Computed properties of PbSnBr4 (C2/m)

The starting structure is that of PbI2 (R-3m), with half of the Pb replaced by Sn and I replaced by Br in one ordered arrangement.

The geometry is from rev-vdW-DF2 (VASP, 450 eV cutoff) under symmetry constraints. Single-point runs followed with the hybrid HSE06@PBE (GPAW) and GLLB-SC (GPAW).

Computing times, on virtual CPUs of a shared server
Method | k-points | One run
rev-vdW-DF2 (VASP) | 6×6×3 | not given
GLLB-SC (GPAW) | 6×6×3 | 87 s on 2 CPUs
HSE06@PBE (GPAW) | 3×3×2 | 78 s on 2 CPUs
One run is the wall time to compute the 6-atom cell from scratch, at fixed geometry with those k-points, plus any analysis of its bands, orbitals and charges, which differs between methods.

The HSE06@PBE k-mesh misses a band edge, which was reached by a step of 0.11 eV along the rev-vdW-DF2 bands. Spin-orbit coupling is left out of the properties listed below, though the crystal holds Pb. The formation energy's elemental references include the Br2 molecule.

data_PbSnBr4
_symmetry_space_group_name_H-M 'C2/m'
_symmetry_Int_Tables_number 12
_cell_length_a 12.875
_cell_length_b 4.377
_cell_length_c 7.58
_cell_angle_alpha 90
_cell_angle_beta 101.33
_cell_angle_gamma 90
loop_
_atom_site_label
_atom_site_fract_x
_atom_site_fract_y
_atom_site_fract_z
Br1 0.8675 0 0.1183
Br2 0.3661 0 0.6261
Sn1 0 0.5 0
Pb1 0 0 0.5

Sn has 6 Br at 3.01 to 3.02 Å; Pb has 6 Br at 3.05 to 3.06 Å.

Band gap (eV): rev-vdW-DF2 gives 2.05, HSE06@PBE gives 2.84, GLLB-SC gives 3.73
Formation energy (eV/atom): rev-vdW-DF2 gives −1.072
Volume per atom (Å³): rev-vdW-DF2 gives 34.90
Harmonic-mean electron mass (m_e): rev-vdW-DF2 gives 0.421, GLLB-SC gives 0.514

In rev-vdW-DF2 the gap is indirect; the valence edge is mainly Br p and Sn s; the conduction edge is mainly Sn p and Pb p.

At 0 K, rev-vdW-DF2 in the program Quantum ESPRESSO finds no imaginary vibration at the zone centre.